CrFeSi (P21/m)

The starting structure is that of CrNiSi (Pnma), with Ni replaced by Fe.

VASP relaxed the atoms and the lattice in PBE, with PBE PAW potentials (Si, Cr_pv, Fe_pv), a 520 eV cutoff, Gaussian smearing of 0.1 eV and 7×5×2 k-points along the computed cell's own vectors. The spins are collinear and spin–orbit coupling is left out, so no moment has an orbital part. An atom's moment is the part within a sphere round it, so the atoms' moments needn't add up to the cell's. In a test, such moments on V to Ni lay typically 0.2 to 0.4 μB from measured ordered moments. In a test, a search of spin orders like the one below ended with antiparallel spins for three in four known antiferromagnets, and with parallel ones for seven in eight ferromagnets.

Computing times, on virtual CPUs of a shared server
Method | k-points | Work | Runs | Total CPU time
PBE (VASP) | 7×5×2 | 1 cell of 24 atoms, relaxed | 9 | 7.3 h
A total includes any relaxation, mostly from another method's geometry, and further runs for band edges, spin states, other properties or references, whose cells and meshes can differ.

The relaxed crystal lies within 0.1 Å of the higher symmetry Pnma. In a test of crystals so near a higher symmetry, about one in twenty had stopped over 1 meV per atom short of its minimum. The PBE formation energy is against the pure elements, each relaxed by the same method, and has no fitted corrections. In a test on known compounds, such values lay typically 0.05 eV per atom from measured enthalpies, and over 0.18 in one case of ten. It doesn't show whether the crystal is stable against other compounds.

Property | Method and value
Net spin moment of the 24-atom cell | PBE gives 0.00 μB
Formation energy | PBE gives −0.268 eV/atom
Volume | PBE gives 11.84 Å³ per atom

In PBE the state given has antiparallel spins that cancel, and no gap or one of under 0.1 eV. Its spins started with sizes of 3 μB on Cr and 3 μB on Fe. The cell was doubled to hold this order. The crystal was first relaxed from a start with parallel spins, and two other patterns of signs were then tried at that geometry. The lower lay 16 meV per atom of Cr or Fe below the first state, so it was relaxed in its turn and is the one given. The first had parallel spins, with a net moment of 13.87 μB for this cell. An order that wasn't tried may lie lower. The relaxation kept the symmetry of the atoms and their starting spins. Any distortions of under 0.02 Å were then averaged out. The crystal started in the space group Pnma and ended in P21/m. That change may belong to this one state at 0 K, and need not be seen in a sample.

The crystal is monoclinic (P21/m). Its 24-atom cell in JSON:
{"lattice_angstrom": [[0.0, -3.732, 0.0], [-5.6287, 0.0, -0.0059], [-0.0141, 0.0, -13.5268]], "species": ["Si", "Si", "Si", "Si", "Si", "Si", "Si", "Si", "Cr", "Cr", "Cr", "Cr", "Cr", "Cr", "Cr", "Cr", "Fe", "Fe", "Fe", "Fe", "Fe", "Fe", "Fe", "Fe"], "fractional": [[0.75, 0.2404, 0.939], [0.75, 0.7384, 0.81], [0.25, 0.7596, 0.561], [0.25, 0.2616, 0.69], [0.75, 0.2404, 0.439], [0.75, 0.7384, 0.31], [0.25, 0.7596, 0.061], [0.25, 0.2616, 0.19], [0.75, 0.4766, 0.5946], [0.75, 0.9804, 0.652], [0.25, 0.5234, 0.9054], [0.25, 0.0196, 0.848], [0.75, 0.4766, 0.0946], [0.75, 0.9804, 0.152], [0.25, 0.5234, 0.4054], [0.25, 0.0196, 0.348], [0.75, 0.3424, 0.777], [0.75, 0.8458, 0.9721], [0.25, 0.6576, 0.723], [0.25, 0.1542, 0.5279], [0.75, 0.3424, 0.277], [0.75, 0.8458, 0.4721], [0.25, 0.6576, 0.223], [0.25, 0.1542, 0.0279]]}

Spin moments in μB, in the same order of atoms:
PBE: −0.04 −0.06 −0.04 −0.06 0.04 0.06 0.04 0.06 1.73 1.84 1.73 1.84 −1.73 −1.84 −1.73 −1.84 0.35 −0.16 0.34 −0.16 −0.35 0.16 −0.34 0.16